Relaxed structures: Sc2InGaO6

In Sc2InGaO6, every Sc atom was replaced by Al, Y or Bi. Each began in the structure of Sc2InGaO6, and the atoms and the lattice relaxed within its symmetry.

Sc2InGaO6 (P-6m2), unstable to distortion according to a learned potential, relaxed in rSCAN (VASP):
{"group": "P-6m2", "cell": {"a": 3.413, "c": 11.913}, "sites": [["Ga", "1f", "2/3", "1/3", 0.5], ["In", "1c", "1/3", "2/3", 0], ["O", "1a", 0, 0, 0], ["O", "1b", 0, 0, 0.5], ["O", "2h", "1/3", "2/3", 0.1826], ["O", "2i", "2/3", "1/3", 0.3401], ["Sc", "2g", 0, 0, 0.2633]]}

Bi2InGaO6 (P-6m2), unstable to distortion according to a learned potential, relaxed in rSCAN (VASP):
{"group": "P-6m2", "cell": {"a": 3.664, "c": 12.314}, "sites": [["Bi", "2g", 0, 0, 0.262], ["Ga", "1f", "2/3", "1/3", 0.5], ["In", "1c", "1/3", "2/3", 0], ["O", "1a", 0, 0, 0], ["O", "1b", 0, 0, 0.5], ["O", "2h", "1/3", "2/3", 0.1724], ["O", "2i", "2/3", "1/3", 0.3491]]}

Y2InGaO6 (P-6m2), held on the lattice of Sc2InGaO6, relaxed in PBEsol (VASP):
{"group": "P-6m2", "cell": {"a": 3.412, "c": 11.868}, "sites": [["Ga", "1f", "2/3", "1/3", 0.5], ["In", "1c", "1/3", "2/3", 0], ["O", "1a", 0, 0, 0], ["O", "1b", 0, 0, 0.5], ["O", "2h", "1/3", "2/3", 0.1763], ["O", "2i", "2/3", "1/3", 0.3441], ["Y", "2g", 0, 0, 0.2617]]}
